Relaxed structures: Sn2PO4Cl

In Sn2PO4Cl, one O atom in 24 (site 3 of 3) was replaced by F, S or As. All runs used one cell of 48 atoms, in which the atoms and the lattice relaxed.

Sn2PO4Cl (Ama2), relaxed in HSE06:
{"group": "Ama2", "cell": {"a": 13.612, "b": 8.903, "c": 4.841}, "sites": [["Cl", "4a", 0, 0, 0.4117], ["O", "4b", 0.25, 0.1892, 0.3216], ["O", "4b", 0.25, 0.4599, 0.5281], ["O", "8c", 0.1568, 0.1909, 0.8769], ["P", "4b", 0.25, 0.1339, 0.0172], ["Sn", "8c", 0.1135, 0.3023, 0.5043]]}

Sn2PO4Cl (Ama2), relaxed in PBEsol:
{"group": "Ama2", "cell": {"a": 13.13, "b": 8.888, "c": 4.755}, "sites": [["Cl", "4a", 0, 0, 0.4118], ["O", "4b", 0.25, 0.1764, 0.3386], ["O", "4b", 0.25, 0.4571, 0.5054], ["O", "8c", 0.1519, 0.196, 0.8883], ["P", "4b", 0.25, 0.1326, 0.0191], ["Sn", "8c", 0.1083, 0.3007, 0.4948]]}

Sn2PO4Cl (Ama2), relaxed in r2SCAN:
{"group": "Ama2", "cell": {"a": 13.341, "b": 8.905, "c": 4.809}, "sites": [["Cl", "4a", 0, 0, 0.4133], ["O", "4b", 0.25, 0.1865, 0.3265], ["O", "4b", 0.25, 0.4593, 0.5244], ["O", "8c", 0.1546, 0.1921, 0.8785], ["P", "4b", 0.25, 0.134, 0.0175], ["Sn", "8c", 0.111, 0.3034, 0.5012]]}

As substituting for O (site 3 of 3) in Sn2PO4Cl (Ama2), 1 in 24, spin-polarized, relaxed in HSE06:
48
Lattice="0.0237 -4.517 7.3139 -0.3085 -4.453 -7.2725 15.3517 0.4382 0.3026" pbc="T T T"
O 3.901 -4.322 -7.104
Cl 14.118 -4.526 -5.311
Cl 6.774 -4.256 -5.16
O 3.919 -6.942 -2.929
O 9.802 -6.187 -2.904
O 12.338 -6.095 -2.877
O 2.582 -2.219 -2.916
O 5.115 -2.422 -2.76
Sn 13.286 -2.478 -2.377
Sn 5.904 -6.09 -2.252
P 11.046 -5.629 -2.208
O 3.674 -4.374 -2.169
O 11.008 -4.095 -2.153
P 3.771 -2.837 -2.169
Sn 9.459 -2.626 -2.179
Sn 2.073 -5.741 -2.073
O 11.06 -6.156 -0.741
O 3.707 -2.347 -0.699
Cl 0.651 -3.697 -0.569
O 12.646 -1.823 -0.449
O 10.121 -1.575 -0.446
O 2.695 -6.695 -0.281
O 5.24 -6.73 -0.324
Cl 8.206 -4.485 -0.213
Sn 1.788 -1.352 -0.08
Sn 12.992 -7.257 0.158
Sn 9.231 -6.922 0.203
Sn 5.735 -1.401 0.207
P 11.44 -1.163 0.204
O 11.286 -8.599 0.266
P 3.978 -7.313 0.299
O 11.39 -1.648 1.693
O 3.984 -6.922 1.815
O 12.46 -6.125 1.906
O 5.029 -2.401 1.976
O 9.931 -6.19 2.088
Sn 9.572 -2.666 2.531
As 1.781 -2.537 2.453
Sn 2.217 -5.751 2.575
Sn 13.292 -2.534 2.59
Sn 5.915 -6.189 2.735
P 11.235 -5.647 2.676
O 11.197 -4.101 2.723
O 4.049 -4.549 2.885
P 3.971 -2.996 2.889
O 11.35 -6.153 4.147
Cl 14.457 -4.71 4.67
Cl 7.314 -3.98 4.712

As substituting for O (site 3 of 3) in Sn2PO4Cl (Ama2), 1 in 24, spin-polarized, relaxed in PBEsol:
48
Lattice="0.0502 -4.4751 7.1954 -0.1779 -4.3918 -7.1444 13.9453 0.1971 0.2179" pbc="T T T"
Cl 13.207 -4.373 -5.274
Cl 6.714 -4.387 -5.074
O 8.881 -6.167 -2.793
O 11.457 -6.059 -2.835
O 4.877 -2.602 -2.75
O 2.302 -2.379 -2.817
Sn 12.171 -2.549 -2.393
O 3.436 -4.612 -2.278
Sn 5.52 -6.103 -2.246
P 10.158 -5.558 -2.182
O 10.113 -4.006 -2.232
P 3.53 -3.057 -2.172
Sn 8.407 -2.618 -2.239
Sn 1.733 -5.945 -2.134
O 10.208 -5.975 -0.67
O 3.512 -2.682 -0.651
Cl 0.447 -4.034 -0.589
O 11.578 -1.852 -0.427
O 9.015 -1.587 -0.444
O 2.323 -6.873 -0.281
O 4.908 -6.862 -0.316
Cl 7.194 -4.392 -0.241
Sn 1.619 -1.437 -0.183
O 10.352 -8.464 0.149
Sn 12.139 -7.129 0.108
Sn 8.407 -7.014 0.105
Sn 5.432 -1.634 0.117
O 3.732 -0.161 0.058
P 10.354 -1.155 0.178
P 3.634 -7.483 0.278
O 10.303 -1.536 1.702
O 3.641 -7.176 1.813
O 11.568 -6.102 1.939
O 8.991 -6.177 2.006
O 4.831 -2.521 2.014
As 1.521 -2.736 2.276
Sn 1.841 -5.903 2.502
Sn 8.455 -2.632 2.452
Sn 12.154 -2.64 2.477
Sn 5.596 -6.215 2.587
P 10.282 -5.591 2.603
O 10.244 -4.03 2.555
O 3.789 -4.753 2.691
P 3.681 -3.188 2.787
O 10.324 -6.002 4.117
O 3.818 -2.789 4.301
Cl 6.842 -4.242 4.537
Cl 13.369 -4.605 4.61

As substituting for O (site 3 of 3) in Sn2PO4Cl (Ama2), 1 in 24, spin-polarized, relaxed in r2SCAN:
48
Lattice="0.0712 -4.4696 7.2922 -0.1736 -4.4095 -7.2554 14.4175 0.1511 0.2298" pbc="T T T"
Cl 13.567 -4.42 -5.319
Cl 6.607 -4.407 -5.178
O 9.269 -6.187 -2.893
O 11.813 -6.079 -2.925
O 2.388 -2.481 -2.939
O 4.937 -2.643 -2.844
Sn 12.581 -2.551 -2.389
Sn 5.687 -6.187 -2.28
P 10.532 -5.615 -2.233
O 3.531 -4.624 -2.218
O 10.479 -4.071 -2.201
P 3.611 -3.079 -2.227
Sn 8.809 -2.692 -2.212
Sn 1.834 -5.919 -2.117
O 10.576 -6.104 -0.753
O 3.579 -2.597 -0.747
Cl 0.609 -4.054 -0.552
O 9.438 -1.58 -0.497
O 5.049 -6.895 -0.359
O 11.965 -1.88 -0.448
O 2.49 -6.933 -0.35
Cl 7.726 -4.475 -0.215
Sn 1.761 -1.429 -0.174
Sn 8.8 -7.014 0.128
O 3.882 -0.16 0.125
O 10.807 -8.527 0.216
Sn 12.556 -7.181 0.161
Sn 5.561 -1.623 0.16
P 10.756 -1.191 0.178
P 3.787 -7.495 0.251
O 10.676 -1.644 1.676
O 3.771 -7.123 1.768
O 11.94 -6.077 1.915
O 4.917 -2.653 1.943
O 9.399 -6.218 2.024
As 1.655 -2.659 2.308
Sn 1.986 -5.974 2.53
Sn 8.879 -2.694 2.512
Sn 12.557 -2.66 2.547
Sn 5.704 -6.242 2.644
P 10.673 -5.64 2.643
O 10.597 -4.084 2.68
O 3.833 -4.769 2.807
P 3.793 -3.204 2.817
O 10.751 -6.118 4.126
O 3.999 -2.74 4.289
Cl 13.692 -4.607 4.668
Cl 6.982 -4.204 4.66
